Relaxed structures: CuAlSeTe

One point defect at a time was put into CuAlSeTe: Cu vacancy; Se vacancy; Te vacancy. The perfect cell has 32 atoms. Its lattice was held, and the atoms relaxed.

A neutral Cu vacancy in CuAlSeTe (I212121), 32-atom cell, relaxed in r2SCAN:
31
Lattice="-5.8336 -5.8308 0 -5.8336 5.8308 0 -5.8336 0 -11.4995" pbc="T T T"
Te -10.312 -2.805 -11.415
Te -13.022 -0.11 -11.415
Al -14.584 1.458 -10.051
Cu -11.667 4.373 -9.953
Al -8.75 1.458 -9.87
Se -13.15 -2.888 -8.671
Se -10.185 -0.027 -8.671
Se -7.318 -2.929 -8.64
Se -16.017 0.013 -8.64
Al -8.755 -1.424 -7.343
Cu -11.637 1.428 -7.346
Cu -5.864 1.487 -7.346
Al -8.746 4.34 -7.343
Te -10.203 -2.963 -5.768
Te -13.132 0.047 -5.768
Te -7.281 0.055 -5.753
Te -10.22 2.86 -5.753
Cu -8.75 -4.373 -4.198
Al -11.667 -1.458 -4.205
Al -5.834 -1.458 -4.188
Cu -8.75 1.458 -4.195
Se -7.263 -2.927 -2.866
Se -10.219 -0.011 -2.868
Se -4.405 0.012 -2.866
Se -7.282 2.926 -2.868
Al -5.785 -4.358 -1.515
Cu -2.967 -1.5 -1.512
Cu -8.7 -1.415 -1.512
Al -5.882 1.442 -1.515
Te -1.478 -0.049 -0.007
Te -4.355 2.965 -0.007

A neutral Cu vacancy in CuAlSeTe (I212121), 32-atom cell, relaxed in PBEsol:
31
Lattice="-5.7763 -5.7932 0 -5.7763 5.7932 0 -5.7763 0 -11.4646" pbc="T T T"
Te -10.237 -2.746 -11.353
Te -12.869 -0.151 -11.353
Al -14.441 1.448 -10.028
Cu -11.553 4.345 -9.915
Al -8.664 1.448 -9.839
Se -12.978 -2.849 -8.672
Se -10.127 -0.048 -8.672
Se -10.118 -5.775 -8.614
Se -12.987 2.878 -8.614
Al -8.669 -1.414 -7.322
Cu -11.517 1.407 -7.343
Cu -5.812 1.489 -7.343
Al -8.66 4.311 -7.322
Te -10.105 -2.968 -5.75
Te -13.001 0.071 -5.75
Te -7.208 0.085 -5.743
Te -10.121 2.811 -5.743
Cu -8.664 -4.345 -4.175
Al -11.553 -1.448 -4.185
Al -5.776 -1.448 -4.182
Cu -8.664 1.448 -4.173
Se -7.226 -2.905 -2.855
Se -4.326 0.008 -2.855
Se -10.077 -0.009 -2.849
Se -7.251 2.906 -2.849
Al -5.725 -4.323 -1.505
Cu -2.953 -1.498 -1.507
Cu -8.6 -1.398 -1.507
Al -5.828 1.426 -1.505
Te -1.466 -0.072 -0.009
Te -4.31 2.969 -0.009

A neutral Se vacancy in CuAlSeTe (I212121), 32-atom cell, relaxed in r2SCAN:
{"group": "C2", "cell": {"a": 11.662, "b": 11.667, "c": 12.893, "beta": 116.89}, "sites": [["Al", "4c", 0.0437, 0.6236, 0.9153], ["Al", "4c", 0.0652, 0.8687, 0.3815], ["Al", "4c", 0.0689, 0.3738, 0.3841], ["Al", "4c", 0.0716, 0.1266, 0.887], ["Cu", "4c", 0.175, 0.6269, 0.6232], ["Cu", "4c", 0.184, 0.1207, 0.6093], ["Cu", "4c", 0.1913, 0.3636, 0.1207], ["Cu", "4c", 0.2356, 0.9165, 0.1459], ["Se", "2a", 0, 0.2468, 0], ["Se", "2b", 0, 0.4955, 0.5], ["Se", "2b", 0, 0.9906, 0.5], ["Se", "4c", 0.2425, 0.5056, 0.0056], ["Se", "4c", 0.2476, 0.7488, 0.5044], ["Te", "4c", 0.1148, 0.7375, 0.7669], ["Te", "4c", 0.1258, 0.005, 0.252], ["Te", "4c", 0.131, 0.2479, 0.7467], ["Te", "4c", 0.134, 0.4932, 0.2492]]}

A neutral Se vacancy in CuAlSeTe (I212121), 32-atom cell, relaxed in PBEsol:
{"group": "C2", "cell": {"a": 11.586, "b": 11.553, "c": 12.845, "beta": 116.81}, "sites": [["Al", "4c", 0.128, 0.6246, 0.0849], ["Al", "4c", 0.1827, 0.8815, 0.6187], ["Al", "4c", 0.1849, 0.3764, 0.6164], ["Al", "4c", 0.185, 0.123, 0.1125], ["Cu", "4c", 0.0524, 0.1237, 0.3779], ["Cu", "4c", 0.071, 0.8862, 0.8803], ["Cu", "4c", 0.0767, 0.6294, 0.3924], ["Cu", "4c", 0.0895, 0.3334, 0.8538], ["Se", "2a", 0, 0.9997, 0], ["Se", "2b", 0, 0.252, 0.5], ["Se", "2b", 0, 0.7558, 0.5], ["Se", "4c", 0.2363, 0.7466, 0.9951], ["Se", "4c", 0.2418, 0.0039, 0.495], ["Te", "4c", 0.1126, 0.5029, 0.746], ["Te", "4c", 0.1136, 0.7564, 0.249], ["Te", "4c", 0.1257, 0.2444, 0.2523], ["Te", "4c", 0.1498, 0.0138, 0.7671]]}

A neutral Te vacancy in CuAlSeTe (I212121), 32-atom cell, relaxed in r2SCAN:
{"group": "C2", "cell": {"a": 11.667, "b": 11.662, "c": 12.895, "beta": 116.9}, "sites": [["Al", "4c", 0.0353, 0.9979, 0.9057], ["Al", "4c", 0.0569, 0.7572, 0.363], ["Al", "4c", 0.0599, 0.4993, 0.8674], ["Al", "4c", 0.06, 0.2467, 0.3629], ["Cu", "4c", 0.1858, 0.998, 0.6496], ["Cu", "4c", 0.1945, 0.5035, 0.6294], ["Cu", "4c", 0.2052, 0.2606, 0.1406], ["Cu", "4c", 0.2348, 0.7196, 0.1662], ["Se", "4c", 0.1071, 0.8859, 0.7689], ["Se", "4c", 0.1204, 0.6236, 0.2514], ["Se", "4c", 0.1219, 0.3765, 0.7457], ["Se", "4c", 0.1277, 0.1277, 0.2439], ["Te", "2a", 0, 0.3701, 0], ["Te", "2b", 0, 0.1207, 0.5], ["Te", "2b", 0, 0.6275, 0.5], ["Te", "4c", 0.2463, 0.128, 0.0017], ["Te", "4c", 0.249, 0.8823, 0.5086]]}

A neutral Te vacancy in CuAlSeTe (I212121), 32-atom cell, relaxed in PBEsol:
{"group": "C2", "cell": {"a": 11.553, "b": 11.586, "c": 12.838, "beta": 116.74}, "sites": [["Al", "4c", 0.1288, 0.0042, 0.0941], ["Al", "4c", 0.1925, 0.7424, 0.6363], ["Al", "4c", 0.1926, 0.501, 0.132], ["Al", "4c", 0.1972, 0.2532, 0.6375], ["Cu", "4c", 0.0354, 0.5002, 0.3489], ["Cu", "4c", 0.0643, 0.7402, 0.8587], ["Cu", "4c", 0.0664, 0.9971, 0.3707], ["Cu", "4c", 0.0689, 0.2804, 0.8325], ["Se", "4c", 0.1138, 0.873, 0.2437], ["Se", "4c", 0.12, 0.1224, 0.7448], ["Se", "4c", 0.1298, 0.3765, 0.2518], ["Se", "4c", 0.1589, 0.6132, 0.7691], ["Te", "2a", 0, 0.633, 0], ["Te", "2b", 0, 0.3808, 0.5], ["Te", "2b", 0, 0.8754, 0.5], ["Te", "4c", 0.2384, 0.6155, 0.49], ["Te", "4c", 0.2444, 0.8705, 0.9993]]}
